Relaxed structures: YI3

In YI3, a fraction x of the Y atoms was replaced by La. Every composition used one cell of 8 atoms with 2 of these sites, and the atoms and the lattice relaxed.

YI3 (R-3), relaxed in PBE+D3(BJ) (VASP):
{"group": "R-3", "cell": {"a": 7.433, "c": 20.662}, "sites": [["I", "18f", 0.0007, 0.3395, 0.4151], ["Y", "6c", 0, 0, 0.1664]]}

YI3 (R-3), relaxed in LDA (Quantum ESPRESSO):
{"group": "R-3", "cell": {"a": 7.299, "c": 20.089}, "sites": [["I", "18f", 0.0009, 0.339, 0.4135], ["Y", "6c", 0, 0, 0.1663]]}

LaYI6 (R3), relaxed in LDA (Quantum ESPRESSO):
{"group": "R3", "cell": {"a": 7.52, "c": 20.137}, "sites": [["I", "9b", 0.0063, 0.6836, 0.2538], ["I", "9b", 0.0148, 0.3451, 0.7458], ["La", "3a", 0, 0, 0.835], ["Y", "3a", 0, 0, 0.1662]]}

LaI3 (R-3), relaxed in PBE+D3(BJ) (VASP):
{"group": "R-3", "cell": {"a": 7.849, "c": 20.75}, "sites": [["I", "18f", 0.0016, 0.3388, 0.4133], ["La", "6c", 0, 0, 0.1659]]}

LaI3 (R-3), relaxed in LDA (Quantum ESPRESSO):
{"group": "R-3", "cell": {"a": 7.746, "c": 20.252}, "sites": [["I", "18f", 0.0024, 0.6592, 0.4115], ["La", "6c", 0, 0, 0.1656]]}
